Computed properties of Nb2W3Al (R-3m)

This crystal was built from Nb2V3Al (R-3m) by replacing V by W.

The DFT code relaxed the cell in r2SCAN, with the DFT code's soft PAW datasets, plane waves to 500 eV, Gaussian smearing of 0.1 eV. A copy was also relaxed with the hybrid HSE06.

Computing times, on virtual CPUs of a shared AMD EPYC server
Method | k-points | One run
r2SCAN | 10×10×10 | 55 s on 1 CPU
r2SCAN+SOC | 10×10×10 | 83 s on 2 CPUs
HSE12s | 8×8×8 | 40 s on 6 CPUs
HSE06 | 8×8×8 | 46 s on 6 CPUs
PBEsol+DMFT (w2dynamics) | 10×10×10 | not given
One run is the wall time to compute the 6-atom cell from scratch, at fixed geometry with those k-points, plus any analysis of its bands, orbitals and charges, which differs between methods. DMFT's k-points and times are for primitive cells, which can have fewer atoms, and one run covers its bands and all the iterations of its loop.

The plasma energy is the unscreened one, from the bands' slopes on the Fermi surface, which was sampled on a fine grid of its own, and not on the k-mesh. It is not the plasmon's energy, which is shifted by transitions between bands. Among metals that have been measured, Drude fits to optical data mostly come within 10% of such values for simple and noble metals. They are up to about 40% lower for transition metals and their compounds, and lower still for strongly correlated ones. The mean over directions is a root mean square. Spin-orbit coupling can matter with W: in tests on metals with 5d elements, it lowered the plasma energy by 5% typically and 17% at most. The resistivity is only the part that phonons cause in a perfect, ordered crystal, by the Boltzmann equation with harmonic phonons and no thermal expansion. In tests, half of 74 compounds measured 1.1 to 2 times r2SCAN's value, or 1.2 to 2.1 times PBEsol's, in part from their defects. A quarter measured more, carbides often several times as much, and a few about a third less than was computed. Spin-orbit coupling is left out, and can matter with W: in tests with Ta, W, Re, Ir and Pt, leaving it out put the resistivity 4 to 36% low. The mean over directions is the inverse of the mean conductivity, and is near a polycrystal's value. HSE06 tends to make a metal's bands too wide and its moments too large, so a GGA is often nearer to measurement.

The crystal is trigonal (R-3m). Its primitive cell in extended XYZ format, in Å:
6
Lattice="2.5895 1.4951 4.3666 -2.5895 1.4951 4.3666 0 -2.9901 4.3666" pbc="T T T"
Al 0 0 0
W 0 -1.495 2.183
W 1.295 0.748 2.183
W -1.295 0.748 2.183
Nb 0 0 4.931
Nb 0 0 8.168

Property | Method and value
Formation energy (eV/atom) | r2SCAN gives −0.060, HSE06 gives −0.058
Volume per atom (Å³) | r2SCAN gives 16.91, HSE06 gives 16.77
Resistivity from phonons at 300 K (mean over directions), in μΩ cm | r2SCAN gives 20.0
Drude plasma energy (mean over directions), in eV | r2SCAN gives 4.37

It has no band gap in r2SCAN, and the states at the Fermi level are mainly Nb d and W d. It has none in HSE12s or HSE06 either. With a finer grid through the Fermi surface, r2SCAN gives a Drude plasma energy (mean over directions) of 4.28 eV. Dynamical mean-field theory (PBEsol+DMFT in w2dynamics; U = 3 eV and J = 0.48 eV on Nb d) describes the paramagnet at 600 K. Such results depend on U and J. The paramagnet is a Fermi liquid. It has a mass enhancement of 1.0 and no large unscreened d moment.

At 0 K, r2SCAN finds no imaginary vibration in a supercell of 162 atoms.